Crystal record: YAlSi2O7 (C2)

This crystal was modelled from YLuSi2O7 (C2; itself made from Lu2Si2O7 by substitution) by replacing Lu by Al.

How was it computed?
The geometry is from PBE (VASP, 520 eV cutoff) under symmetry constraints. Values from the machine-learned potential MACE-MPA-0 follow a separate relaxation.

Computing times, on virtual CPUs of a shared server
Method | k-points | One run
PBE (VASP) | 5×5×6 | 2.6 min on 1 CPU
MS2 (VASP) | 5×5×6 | 11 min on 1 CPU
MACE-MPA-0 | n/a | under 1 s on 1 CPU
One run is the wall time to compute the 11-atom cell from scratch, at fixed geometry with those k-points, plus any analysis of its bands, orbitals and charges, which differs between methods.

Where are the atoms?
The crystal is monoclinic (C2). Its primitive cell in extended XYZ format, in Å:
11
Lattice="3.2807 -4.1632 0.0519 3.2807 4.1632 0.0519 -0.9037 0 4.5119" pbc="T T T"
O 1.018 -1.377 1.047
O 4.639 -1.377 3.568
O 4.015 1.243 3.669
O 1.643 1.243 0.947
O 2.829 -3.546 2.308
O 1.848 -0.045 3.33
O 3.81 -0.045 1.286
Si 4.583 0.021 2.718
Si 1.074 0.021 1.897
Y 3.281 -1.792 0.052
Al 3.281 1.49 0.052

Y has 6 O at 2.20 to 2.51 Å; Al has 6 O at 1.88 to 2.04 Å; Si has 4 O at 1.63 to 1.68 Å.

What is known of its stability?
At 0 K, MACE-MPA-0 finds no imaginary vibration at the zone centre.

What does the calculation predict?
Property | PBE | MACE-MPA-0
Band gap (eV) | 4.81 | n/a
Formation energy (eV/atom) | −3.034 | −3.186
Volume per atom (Å³) | 11.24 | 11.29
Bulk modulus (GPa) | n/a | 155
Harmonic-mean electron mass (m_e) | 0.481 | n/a

In PBE the gap is nearly direct; the valence edge is mainly O p; the conduction edge is mainly O s and Y d.